Relaxed structures: WMoSi4

In WMoSi4, every Mo atom was replaced by Ti, Nb or Ta. Each began in the structure of WMoSi4, and the atoms and the lattice relaxed within its symmetry.

WTiSi4 (Cmme), relaxed in PBEsol (Quantum ESPRESSO):
{"group": "Cmme", "cell": {"a": 4.513, "b": 7.959, "c": 9.073}, "sites": [["Si", "8m", 0, 0.0833, 0.1261], ["Si", "8m", 0, 0.0835, 0.6259], ["Ti", "4g", 0, 0.25, 0.8767], ["W", "4g", 0, 0.25, 0.3764]]}

WTiSi4 (Cmme), relaxed in PBE (SIESTA):
{"group": "Cmme", "cell": {"a": 4.562, "b": 8.041, "c": 9.169}, "sites": [["Si", "8m", 0, 0.083, 0.1262], ["Si", "8m", 0, 0.0835, 0.6258], ["Ti", "4g", 0, 0.25, 0.8767], ["W", "4g", 0, 0.25, 0.3763]]}

WNbSi4 (Cmme), relaxed in PBEsol (Quantum ESPRESSO):
{"group": "Cmme", "cell": {"a": 4.57, "b": 7.984, "c": 9.123}, "sites": [["Nb", "4g", 0, 0.25, 0.8738], ["Si", "8m", 0, 0.0832, 0.1263], ["Si", "8m", 0, 0.0834, 0.624], ["W", "4g", 0, 0.25, 0.377]]}

WNbSi4 (Cmme), relaxed in PBE (SIESTA):
{"group": "Cmme", "cell": {"a": 4.618, "b": 8.056, "c": 9.22}, "sites": [["Nb", "4g", 0, 0.25, 0.8737], ["Si", "8m", 0, 0.0834, 0.1263], ["Si", "8m", 0, 0.0834, 0.624], ["W", "4g", 0, 0.25, 0.3771]]}

WTaSi4 (Cmme), relaxed in r2SCAN (VASP):
{"group": "Cmme", "cell": {"a": 4.592, "b": 7.962, "c": 9.159}, "sites": [["Si", "8m", 0, 0.0831, 0.127], ["Si", "8m", 0, 0.0836, 0.6235], ["Ta", "4g", 0, 0.25, 0.8748], ["W", "4g", 0, 0.25, 0.3767]]}

WTaSi4 (Cmme), relaxed in PBEsol (Quantum ESPRESSO):
{"group": "Cmme", "cell": {"a": 4.572, "b": 7.966, "c": 9.122}, "sites": [["Si", "8m", 0, 0.0829, 0.1268], ["Si", "8m", 0, 0.0834, 0.6238], ["Ta", "4g", 0, 0.25, 0.8747], ["W", "4g", 0, 0.25, 0.3767]]}

WTaSi4 (Cmme), relaxed in PBE (SIESTA):
{"group": "Cmme", "cell": {"a": 4.62, "b": 8.037, "c": 9.217}, "sites": [["Si", "8m", 0, 0.083, 0.1266], ["Si", "8m", 0, 0.0834, 0.6238], ["Ta", "4g", 0, 0.25, 0.8746], ["W", "4g", 0, 0.25, 0.3767]]}
